Relaxed structures: Ba2H2O2ClI

In Ba2H2O2ClI, one Cl atom in 4 was replaced by S or Se. All runs used one cell of 32 atoms, in which the atoms and the lattice relaxed.

Ba2H2O2ClI (P3m1), relaxed in r2SCAN (VASP):
{"group": "P3m1", "cell": {"a": 4.486, "c": 11.096}, "sites": [["Ba", "1a", 0, 0, 0.0006], ["Ba", "1b", "1/3", "2/3", 0.54], ["Cl", "1b", "1/3", "2/3", 0.8264], ["H", "1c", "2/3", "1/3", 0.1472], ["H", "1c", "2/3", "1/3", 0.6862], ["I", "1a", 0, 0, 0.321], ["O", "1c", "2/3", "1/3", 0.0596], ["O", "1c", "2/3", "1/3", 0.5987]]}

Ba2H2O2ClI (P3m1), relaxed in PBEsol (VASP):
{"group": "P3m1", "cell": {"a": 4.421, "c": 10.954}, "sites": [["Ba", "1a", 0, 0, 0.9999], ["Ba", "1c", "2/3", "1/3", 0.5387], ["Cl", "1c", "2/3", "1/3", 0.8253], ["H", "1b", "1/3", "2/3", 0.1502], ["H", "1b", "1/3", "2/3", 0.6876], ["I", "1a", 0, 0, 0.3196], ["O", "1b", "1/3", "2/3", 0.0603], ["O", "1b", "1/3", "2/3", 0.598]]}

S substituting for Cl in Ba2H2O2ClI (P3m1), 1 in 4, spin-polarized, relaxed in r2SCAN (VASP):
{"group": "P3m1", "cell": {"a": 8.954, "c": 11.179}, "sites": [["Ba", "1a", 0, 0, 0.4646], ["Ba", "1b", "1/3", "2/3", 0], ["Ba", "3d", 0, 0.5, 0.457], ["Ba", "3d", 0.3317, 0.1658, 0.9998], ["Cl", "3d", 0.5002, 0.0004, 0.1731], ["H", "1c", "2/3", "1/3", 0.3126], ["H", "1c", "2/3", "1/3", 0.8539], ["H", "3d", 0.1621, 0.3242, 0.3162], ["H", "3d", 0.1676, 0.3353, 0.8514], ["I", "1b", "1/3", "2/3", 0.6775], ["I", "3d", 0.3379, 0.169, 0.6792], ["O", "1c", "2/3", "1/3", 0.3993], ["O", "1c", "2/3", "1/3", 0.9408], ["O", "3d", 0.1668, 0.3337, 0.4028], ["O", "3d", 0.1675, 0.335, 0.9383], ["S", "1a", 0, 0, 0.1793]]}

S substituting for Cl in Ba2H2O2ClI (P3m1), 1 in 4, spin-polarized, relaxed in PBEsol (VASP):
{"group": "P3m1", "cell": {"a": 8.818, "c": 11.032}, "sites": [["Ba", "1a", 0, 0, 0.4629], ["Ba", "1b", "1/3", "2/3", 0.002], ["Ba", "3d", 0.0001, 0.5001, 0.4577], ["Ba", "3d", 0.3306, 0.1653, 0.0019], ["Cl", "3d", 0.5006, 0.0011, 0.1747], ["H", "1c", "2/3", "1/3", 0.3113], ["H", "1c", "2/3", "1/3", 0.8513], ["H", "3d", 0.1606, 0.3212, 0.3142], ["H", "3d", 0.168, 0.336, 0.8485], ["I", "1b", "1/3", "2/3", 0.6794], ["I", "3d", 0.3352, 0.1676, 0.6807], ["O", "1c", "2/3", "1/3", 0.4003], ["O", "1c", "2/3", "1/3", 0.9404], ["O", "3d", 0.1671, 0.3342, 0.4029], ["O", "3d", 0.1678, 0.3355, 0.9376], ["S", "1a", 0, 0, 0.1793]]}

Se substituting for Cl in Ba2H2O2ClI (P3m1), 1 in 4, spin-polarized, relaxed in r2SCAN (VASP):
{"group": "P3m1", "cell": {"a": 8.971, "c": 11.24}, "sites": [["Ba", "1a", 0, 0, 0.4758], ["Ba", "1b", "1/3", "2/3", 0.9997], ["Ba", "3d", 0.3348, 0.1674, 0.9945], ["Ba", "3d", 0.5001, 0.0001, 0.4567], ["Cl", "3d", 0.5012, 0.0024, 0.1711], ["H", "1c", "2/3", "1/3", 0.313], ["H", "1c", "2/3", "1/3", 0.8496], ["H", "3d", 0.1599, 0.3198, 0.32], ["H", "3d", 0.1684, 0.3369, 0.8508], ["I", "1b", "1/3", "2/3", 0.6768], ["I", "3d", 0.3414, 0.1707, 0.6791], ["O", "1c", "2/3", "1/3", 0.3994], ["O", "1c", "2/3", "1/3", 0.9361], ["O", "3d", 0.1662, 0.3323, 0.406], ["O", "3d", 0.1675, 0.335, 0.9373], ["Se", "1a", 0, 0, 0.1846]]}

Se substituting for Cl in Ba2H2O2ClI (P3m1), 1 in 4, spin-polarized, relaxed in PBEsol (VASP):
{"group": "P3m1", "cell": {"a": 8.829, "c": 11.104}, "sites": [["Ba", "1a", 0, 0, 0.4772], ["Ba", "1b", "1/3", "2/3", 0.0009], ["Ba", "3d", 0, 0.5, 0.456], ["Ba", "3d", 0.3337, 0.1668, 0.9969], ["Cl", "3d", 0.5013, 0.0026, 0.1722], ["H", "1c", "2/3", "1/3", 0.3104], ["H", "1c", "2/3", "1/3", 0.8481], ["H", "3d", 0.1559, 0.3119, 0.3189], ["H", "3d", 0.1686, 0.3372, 0.8477], ["I", "1b", "1/3", "2/3", 0.6777], ["I", "3d", 0.3433, 0.1716, 0.6807], ["O", "1c", "2/3", "1/3", 0.3989], ["O", "1c", "2/3", "1/3", 0.9367], ["O", "3d", 0.1657, 0.3315, 0.4064], ["O", "3d", 0.1676, 0.3353, 0.9363], ["Se", "1a", 0, 0, 0.1864]]}
